Relaxed structures: Ge4Si

The amount of As in Ge4Si was varied, by putting it in place of one Si atom in cells of 30 and 20 atoms. In each cell the atoms and the lattice relaxed.

Ge4Si (C2/m), relaxed in r2SCAN (VASP):
{"group": "C2/m", "cell": {"a": 13.179, "b": 3.979, "c": 9.73, "beta": 119.57}, "sites": [["Ge", "4i", 0.0023, 0, 0.128], ["Ge", "4i", 0.1, 0.5, 0.5213], ["Ge", "4i", 0.1998, 0, 0.9236], ["Ge", "4i", 0.2027, 0, 0.6735], ["Si", "4i", 0.0992, 0.5, 0.274]]}

Ge4Si (C2/m), relaxed in LDA (VASP):
{"group": "C2/m", "cell": {"a": 13.135, "b": 3.968, "c": 9.697, "beta": 119.59}, "sites": [["Ge", "4i", 0.0023, 0, 0.128], ["Ge", "4i", 0.1, 0.5, 0.5212], ["Ge", "4i", 0.1998, 0, 0.9235], ["Ge", "4i", 0.2027, 0, 0.6732], ["Si", "4i", 0.0991, 0.5, 0.2739]]}

As substituting for Si in Ge4Si (C2/m), 16.7% As, relaxed in r2SCAN (VASP):
30
Lattice="-6.6142 6 0.0048 6.6142 6 -0.0048 4.8165 0 -8.4978" pbc="T T T"
Ge 1.8 3.996 -7.842
Ge 8.416 6 -7.843
Ge 1.8 8.003 -7.842
Ge 4.221 4.001 -7.395
Ge -2.386 6 -7.407
Ge 4.221 7.999 -7.395
Si 4.808 1.994 -6.177
Si 4.815 6 -6.174
Si 4.808 10.006 -6.177
Ge 0.549 3.979 -5.723
Ge 7.174 6 -5.721
Ge 0.549 8.021 -5.723
Ge 1.22 6 -4.505
Ge 1.19 1.993 -4.424
Ge 1.19 10.007 -4.424
Ge 3.634 2.018 -4.082
Ge 3.648 6 -4.069
Ge 3.634 9.982 -4.082
Ge 4.259 4.002 -2.777
Ge -2.441 6 -2.79
Ge 4.259 7.998 -2.777
Si 0.007 1.981 -2.337
As 0.009 6 -2.327
Si 0.007 10.019 -2.337
Ge 7.202 6 -1.088
Ge 0.603 3.921 -1.049
Ge 0.603 8.079 -1.049
Ge 3.027 4.006 -0.652
Ge 3.027 7.994 -0.652
Ge -3.605 6 -0.626

As substituting for Si in Ge4Si (C2/m), 16.7% As, relaxed in PBEsol (GPAW):
30
Lattice="-6.6317 6.0125 0.006 6.6317 6.0125 -0.006 4.8308 0 -8.5174" pbc="T T T"
Ge 1.804 4.005 -7.859
Ge 8.441 6.013 -7.86
Ge 1.804 8.021 -7.859
Ge 4.23 4.012 -7.414
Ge -2.391 6.013 -7.424
Ge 4.23 8.013 -7.414
Si 4.822 2 -6.195
Si 4.827 6.013 -6.187
Si 4.822 10.025 -6.195
Ge 0.551 3.985 -5.734
Ge 7.194 6.013 -5.734
Ge 0.551 8.04 -5.734
Ge 1.222 6.013 -4.513
Ge 1.197 1.995 -4.434
Ge 1.197 10.03 -4.434
Ge 3.647 2.023 -4.093
Ge 3.657 6.013 -4.075
Ge 3.647 10.002 -4.093
Ge 4.271 4.01 -2.783
Ge -2.445 6.013 -2.797
Ge 4.271 8.015 -2.783
Si 0.008 1.986 -2.343
As 0.008 6.013 -2.333
Si 0.008 10.04 -2.343
Ge 0.605 3.934 -1.052
Ge 7.223 6.013 -1.091
Ge 0.605 8.091 -1.052
Ge 3.036 4.016 -0.654
Ge 3.036 8.009 -0.654
Ge -3.614 6.013 -0.627

As substituting for Si in Ge4Si (C2/m), 16.7% As, relaxed in LDA (VASP):
30
Lattice="-6.5925 5.9799 0.0038 6.5925 5.9799 -0.0038 4.7994 0 -8.468" pbc="T T T"
Ge 1.791 3.983 -7.815
Ge 8.388 5.98 -7.814
Ge 1.791 7.977 -7.815
Ge 4.204 3.99 -7.37
Ge -2.379 5.98 -7.382
Ge 4.204 7.97 -7.37
Si 4.791 1.988 -6.159
Si 4.797 5.98 -6.152
Si 4.791 9.971 -6.159
Ge 0.546 3.964 -5.701
Ge 7.149 5.98 -5.699
Ge 0.546 7.996 -5.701
Ge 1.214 5.98 -4.488
Ge 1.188 1.985 -4.409
Ge 1.188 9.975 -4.409
Ge 3.624 2.012 -4.069
Ge 3.634 5.98 -4.052
Ge 3.624 9.948 -4.069
Ge 4.245 3.988 -2.767
Ge -2.432 5.98 -2.783
Ge 4.245 7.971 -2.767
Si 0.007 1.974 -2.329
As 0.008 5.98 -2.317
Si 0.007 9.985 -2.329
Ge 7.179 5.98 -1.083
Ge 0.601 3.911 -1.046
Ge 0.601 8.049 -1.046
Ge 3.017 3.994 -0.649
Ge -3.593 5.98 -0.624
Ge 3.017 7.966 -0.649

As substituting for Si in Ge4Si (C2/m), 25% As, relaxed in r2SCAN (VASP):
20
Lattice="-6.6399 2.0201 0.0149 -0.0119 8.0409 -0.0024 -1.7931 2.0155 -8.4941" pbc="T T T"
Ge -4.818 6.033 -7.833
Ge -4.838 10.067 -7.836
Ge -2.397 2.021 -7.392
Ge -2.39 6.028 -7.394
Si -1.803 4.025 -6.168
Si -1.81 8.045 -6.18
Ge -6.083 6.025 -5.714
Ge -6.093 10.078 -5.714
Ge -5.423 8.052 -4.486
Ge -5.436 4.032 -4.417
Ge -2.99 4.011 -4.073
Ge -2.982 8.059 -4.072
Ge -2.37 2.019 -2.764
Ge -2.441 6.032 -2.79
Si -6.639 4.029 -2.337
As -6.63 8.056 -2.301
Ge -6.037 2.114 -1.036
Ge -6.034 5.95 -1.041
Ge -3.612 2.018 -0.641
Ge -3.611 6.03 -0.623

As substituting for Si in Ge4Si (C2/m), 25% As, relaxed in PBEsol (GPAW):
20
Lattice="-6.6544 2.0253 0.0177 -0.0127 8.0589 -0.0025 -1.7935 2.0203 -8.5058" pbc="T T T"
Ge -4.831 6.048 -7.843
Ge -4.847 10.089 -7.84
Ge -2.401 2.024 -7.402
Ge -2.396 6.045 -7.408
Si -1.805 4.036 -6.182
Si -1.813 8.063 -6.189
Ge -6.095 6.039 -5.718
Ge -6.104 10.099 -5.714
Ge -5.432 8.068 -4.486
Ge -5.443 4.042 -4.422
Ge -2.993 4.02 -4.08
Ge -2.986 8.077 -4.075
Ge -2.375 2.024 -2.768
Ge -2.443 6.045 -2.793
Si -6.654 4.039 -2.341
As -6.643 8.075 -2.301
Ge -6.049 2.115 -1.034
Ge -6.047 5.971 -1.042
Ge -3.619 2.02 -0.64
Ge -3.618 6.047 -0.622

As substituting for Si in Ge4Si (C2/m), 25% As, relaxed in LDA (VASP):
20
Lattice="-6.6172 2.0149 0.0191 -0.0134 8.0151 -0.0018 -1.782 2.0087 -8.4566" pbc="T T T"
Ge -4.802 6.015 -7.796
Ge -4.82 10.034 -7.794
Ge -2.386 2.013 -7.359
Ge -2.381 6.011 -7.364
Si -1.802 8.018 -6.153
Si -1.794 4.014 -6.145
Ge -6.06 6.007 -5.683
Ge -6.07 10.044 -5.68
Ge -5.401 8.024 -4.459
Ge -5.412 4.02 -4.395
Ge -2.975 3.998 -4.056
Ge -2.969 8.033 -4.052
Ge -2.361 2.012 -2.753
Ge -2.43 6.013 -2.776
Si -6.616 4.018 -2.326
As -6.606 8.031 -2.285
Ge -6.016 2.106 -1.027
Ge -6.014 5.937 -1.034
Ge -3.599 2.01 -0.636
Ge -3.598 6.014 -0.617
